Relaxed structures: HfH2

In HfH2, every Hf atom was replaced by Ti, Zr or Sn. Each began in the structure of HfH2, and the atoms and the lattice relaxed within its symmetry.

HfH2 (I4/mmm), relaxed in PBEsol (VASP):
{"group": "I4/mmm", "cell": {"a": 3.463, "c": 4.22}, "sites": [["H", "4d", 0, 0.5, 0.25], ["Hf", "2a", 0, 0, 0]]}

HfH2 (I4/mmm), relaxed in LDA (Quantum ESPRESSO):
{"group": "I4/mmm", "cell": {"a": 3.443, "c": 4.202}, "sites": [["H", "4d", 0, 0.5, 0.25], ["Hf", "2a", 0, 0, 0]]}

TiH2 (I4/mmm), relaxed in LDA (Quantum ESPRESSO):
{"group": "I4/mmm", "cell": {"a": 3.132, "c": 4.167}, "sites": [["H", "4d", 0, 0.5, 0.25], ["Ti", "2a", 0, 0, 0]]}

SnH2 (I4/mmm), unstable to distortion according to a learned potential, relaxed in PBEsol (VASP):
{"group": "I4/mmm", "cell": {"a": 3.73, "c": 5.206}, "sites": [["H", "4d", 0, 0.5, 0.25], ["Sn", "2a", 0, 0, 0]]}

SnH2 (I4/mmm), unstable to distortion according to a learned potential, relaxed in LDA (Quantum ESPRESSO):
{"group": "I4/mmm", "cell": {"a": 3.697, "c": 5.18}, "sites": [["H", "4d", 0, 0.5, 0.25], ["Sn", "2a", 0, 0, 0]]}

TiH2 (I4/mmm), held on the lattice of HfH2, relaxed in PBEsol (VASP):
{"group": "I4/mmm", "cell": {"a": 3.463, "c": 4.22}, "sites": [["H", "4d", 0, 0.5, 0.25], ["Ti", "2a", 0, 0, 0]]}

TiH2 (I4/mmm), held on the lattice of HfH2, relaxed in LDA (Quantum ESPRESSO):
{"group": "I4/mmm", "cell": {"a": 3.443, "c": 4.202}, "sites": [["H", "4d", 0, 0.5, 0.25], ["Ti", "2a", 0, 0, 0]]}
